Relaxed structures: CrSi2

In CrSi2, every Si atom was replaced by C or Pb. Each began in the structure of CrSi2, and the atoms and the lattice relaxed within its symmetry.

CrSi2 (P6422), relaxed in PBEsol (VASP):
{"group": "P6_422", "cell": {"a": 4.367, "c": 6.316}, "sites": [["Cr", "3c", 0, 0.5, "1/3"], ["Si", "6i", 0.1665, 0.3329, 0]]}

CrC2 (P6422), unstable to distortion according to a learned potential, relaxed in PBEsol (VASP):
{"group": "P6_422", "cell": {"a": 3.791, "c": 5.038}, "sites": [["C", "6i", 0.151, 0.302, 0], ["Cr", "3c", 0, 0.5, "1/3"]]}
